Crystal record: CaPbTi2O5S (Amm2)

CaPbTi2O5S was built from Pb2Ti2O5S (Amm2; itself made from PbTiO3 by substitution) by replacing 50% of the Pb by Ca in an ordered pattern.

How was it computed?
Structure relaxed by PBE in a DFT program. Also run on that structure: the hybrid HSEsol. Relaxed separately: the machine-learned potential SevenNet-0 and r2SCAN+rVV10.

Computing times, on virtual CPUs of a shared Intel Xeon (Granite Rapids) server
Method | k-points | One run
PBE | 7×4×4 | 35 s on 1 CPU
r2SCAN+rVV10 | 7×4×4 | 71 s on 1 CPU
HSEsol | 4×2×2 | 2.2 min on 1 CPU
SevenNet-0 | n/a | under 1 s on 1 CPU
One run is the wall time to compute the 10-atom cell from scratch, at fixed geometry with those k-points, plus any analysis of its bands, orbitals and charges, which differs between methods.

Spin-orbit coupling is left out of the properties listed below, though the crystal holds Pb. The formation energy's elemental references include the S8 molecule.

Where are the atoms?
data_CaPbTi2O5S
_symmetry_space_group_name_H-M 'Amm2'
_symmetry_Int_Tables_number 38
_cell_length_a 3.634
_cell_length_b 8.673
_cell_length_c 9.611
_cell_angle_alpha 90
_cell_angle_beta 90
_cell_angle_gamma 90
loop_
_atom_site_label
_atom_site_fract_x
_atom_site_fract_y
_atom_site_fract_z
O1 0 0.232 0.2707
O2 0.5 0.1661 0.0228
O3 0.5 0 0.274
S1 0.5 0 0.689
Ti1 0.5 0.2096 0.1998
Ca1 0 0 0.918
Pb1 0 0 0.4422

Ca has 6 O at 2.53 to 2.72 and 2 S at 2.85 Å; Ti has 4 O at 1.74 to 1.95 and 1 S at 2.52 Å; Pb has 4 O at 2.43 to 2.60 and 2 S at 2.99 Å.

What is known of its stability?
At 0 K, PBE finds it unstable against strain.

What does the calculation predict?
Band gap (eV): PBE gives 1.80, HSEsol gives 2.87, r2SCAN+rVV10 gives 2.00
Formation energy (eV/atom): PBE gives −2.455, SevenNet-0 gives −2.506, r2SCAN+rVV10 gives −2.743
Volume per atom (Å³): PBE gives 15.15, SevenNet-0 gives 15.16, r2SCAN+rVV10 gives 14.57

In PBE the gap is indirect.